SrCa3Hf2Sn2O12 (P-4)

This crystal was modelled from Sr2RuSnO6 (I4/m; itself made from SrRuO3 by substitution) by replacing Ru by Hf, then replacing 75% of the Sr by Ca in an ordered pattern.

How was it computed?
PBEsol: plane-wave DFT (VASP), gave the structure
PBE0: hybrid DFT (VASP), at the PBEsol geometry
MACE-MPA-0: machine-learned potential, relaxed for itself

Computing times, on virtual CPUs of a shared server
Method | k-points | One run
PBEsol (VASP) | 4×4×3 | 3.4 min on 2 CPUs
r2SCAN (VASP) | 4×4×3 | 4.1 min on 4 CPUs
PBE0 (VASP) | 2×2×2 | 6.1 min on 8 CPUs
MACE-MPA-0 | n/a | 1.1 s on 1 CPU
One run is the wall time to compute the 20-atom cell from scratch, at fixed geometry with those k-points, plus any analysis of its bands, orbitals and charges, which differs between methods.

A machine-learned potential finds that this structure, once disturbed, distorts and gains at least 25 meV per atom.

Where are the atoms?
data_SrCa3Hf2Sn2O12
_symmetry_space_group_name_H-M 'P-4'
_symmetry_Int_Tables_number 81
_cell_length_a 5.612
_cell_length_b 5.612
_cell_length_c 8.142
_cell_angle_alpha 90
_cell_angle_beta 90
_cell_angle_gamma 90
loop_
_atom_site_label
_atom_site_fract_x
_atom_site_fract_y
_atom_site_fract_z
O1 0.18 0.1799 0.2472
O2 0.3172 0.6825 0.2592
O3 0 0.5 0.0002
O4 0.5 0 0.4999
Sr1 0.5 0.5 0
Ca1 0 0 0.5
Ca2 0 0 0
Ca3 0.5 0.5 0.5
Hf1 0 0.5 0.2521
Sn1 0.5 0 0.251

What does the calculation predict?
Property | Method and value
Band gap (eV) | PBEsol gives 4.16, PBE0 gives 6.65
Formation energy (eV/atom) | PBEsol gives −2.903, MACE-MPA-0 gives −2.942
Volume per atom (Å³) | PBEsol gives 12.82, MACE-MPA-0 gives 13.27
Harmonic-mean electron mass (m_e) | PBEsol gives 0.393

In PBEsol the valence edge is mainly O p.

What is known of its stability?
At 0 K, MACE-MPA-0 finds it unstable, with imaginary vibration at the zone centre (down to 145i cm⁻¹).